Crystal record: Mg2Zr2NiPdIn2 (P-4m2)

Mg2Zr2NiPdIn2 was derived from MgZrPdZn (F-43m) by replacing Zn by In, then replacing 50% of the Pd by Au in an ordered pattern, then replacing Au by Ni.

Method
r2SCAN: meta-GGA DFT (VASP), gave the structure
PBEsol: plane-wave DFT (VASP), relaxed for itself
SevenNet-l3i5: machine-learned potential, relaxed for itself

Computing times, on virtual CPUs of a shared AMD EPYC server
Method | k-points | One run
r2SCAN (VASP) | 8×8×6 | 2.5 min on 4 CPUs
PBEsol (VASP) | 8×8×6 | 79 s on 2 CPUs
SevenNet-l3i5 | n/a | under 1 s on 1 CPU
One run is the wall time to compute the 8-atom cell from scratch, at fixed geometry with those k-points, plus any analysis of its bands, orbitals and charges, which differs between methods.

The properties listed below are for a state with no moment on Ni. Optical values are for the mean permittivity over polarisations, from direct transitions, broadened by 0.1 eV or more, and lack excitons, local fields and phonons. They have a k-mesh of their own (12×12×10), which can leave them a few per cent off. Free electrons have Gaussian fillings of 0.2 eV here, and an assumed damping of 0.1 eV. In tests on known metals, the reflectance of orange or red light was typically 5 points off, but up to 30 in coloured ones such as copper and gold. In tests on known crystals, the index and extinction at 193 nm were typically 0.1 off, and at times 0.6. The density of states is a broadened average over interpolated bands, and can be 20% or more from the value at the Fermi level itself.

Structure
The crystal is tetragonal (P-4m2). Its primitive cell in POSCAR format:
Mg2Zr2NiPdIn2
1.0
3.3494 0 3.3494
-3.3494 0 3.3494
0 -6.6955 0
Mg In Zr Ni Pd
2 2 2 1 1
Direct
0 0 0.0012
0.5 0.5 0.4988
0.5 0 0.75
0 0.5 0.25
0 0 0.4916
0.5 0.5 0.0084
0.5 0 0.25
0 0.5 0.75

Stability
At 0 K, SevenNet-l3i5 finds it unstable, with imaginary vibration at the zone centre (down to 33i cm⁻¹).

Properties
Property | Method and value
Formation energy (eV/atom) | r2SCAN gives −0.340, PBEsol gives −0.322, SevenNet-l3i5 gives −0.306
Volume per atom (Å³) | r2SCAN gives 18.78, PBEsol gives 18.39, SevenNet-l3i5 gives 19.11
Reflectance at 589 nm (%) | r2SCAN gives 44.4, PBEsol gives 48.0
Refractive index at 589 nm | r2SCAN gives 3.00, PBEsol gives 3.22
Extinction coefficient at 193 nm | r2SCAN gives 2.31, PBEsol gives 2.37
Density of states at E_F (states/eV per atom) | r2SCAN gives 0.40, PBEsol gives 0.42

It has no band gap in r2SCAN, and the states at the Fermi level are mainly Zr d and Ni d.